Magnetic moments of NaFe3AlSi (Immm)

The starting structure is that of NaPd3Si2 (Imm2), with Pd replaced by Fe, and the Si on one of its sites replaced by Al.

Method
VASP relaxed the atoms and the lattice in PBE, with PBE PAW potentials (Na_pv, Al, Si, Fe_pv), a 520 eV cutoff, Gaussian smearing of 0.1 eV and 6×6×6 k-points along the computed cell's own vectors. The spins are collinear and spin–orbit coupling is left out, so no moment has an orbital part. An atom's moment is the part within a sphere round it, so the atoms' moments needn't add up to the cell's. In a test, such moments on V to Ni lay typically 0.2 to 0.4 μB from measured ordered moments. In a test, a search of spin orders like the one below ended with antiparallel spins for three in four known antiferromagnets, and with parallel ones for seven in eight ferromagnets.

Computing times, on virtual CPUs of a shared Intel Xeon server
Method | k-points | Work | Runs | Total CPU time
PBE (VASP) | 6×6×6 | 1 cell of 12 atoms, relaxed | 7 | 4.9 h
A total includes any relaxation, mostly from another method's geometry, and further runs for band edges, spin states, other properties or references, whose cells and meshes can differ.

The atoms moved far, or the cell changed much in shape, as it relaxed. So its bonds may not be those of the starting structure. The PBE formation energy is against the pure elements, each relaxed by the same method, and has no fitted corrections. In a test on known compounds, such values lay typically 0.05 eV per atom from measured enthalpies, and over 0.18 in one case of ten.

Structure
The crystal is orthorhombic (Immm). Its 12-atom cell in POSCAR format:
NaFe3AlSi
1.0
-3.9601 4.4327 2.5178
3.9601 -4.4327 2.5178
3.9601 4.4327 -2.5178
Na Al Si Fe
2 2 2 6
Direct
0.0012 0.0012 0
0.0012 0.5012 0.5
0.3418 0.0012 0.3405
0.6607 0.0012 0.6595
0.3181 0.5012 0.8168
0.6844 0.5012 0.1832
0.0012 0.0012 0.5
0.0012 0.5012 0
0.5012 0.5012 0.5
0.5012 0.7327 0.2315
0.5012 0.2698 0.7685
0.5012 0.0012 0

Spin moments in μB, in the same order of atoms:
PBE: −0.01 −0.01 −0.05 −0.05 −0.06 −0.06 2.05 2.05 2.05 2.20 2.20 2.05

Results
Net spin moment of the 12-atom cell: PBE gives 12.16 μB
Formation energy: PBE gives 0.024 eV/atom
Volume: PBE gives 14.73 Å³ per atom

In PBE the state given has parallel spins, and no gap or one of under 0.1 eV. Its spins started with sizes of 3 μB on Fe. The crystal was first relaxed from a start with parallel spins, and two other patterns of signs were then tried at that geometry. The first state is the one given. The nearest other had antiparallel spins that cancel, and lay 16 meV per atom of Fe above it. An order that wasn't tried may lie lower. The relaxation kept the symmetry of the atoms and their starting spins. Any distortions of under 0.02 Å were then averaged out. The crystal started in the space group Imm2 and ended in Immm.

As the formation energy is positive, the crystal is unstable against its elements in this method.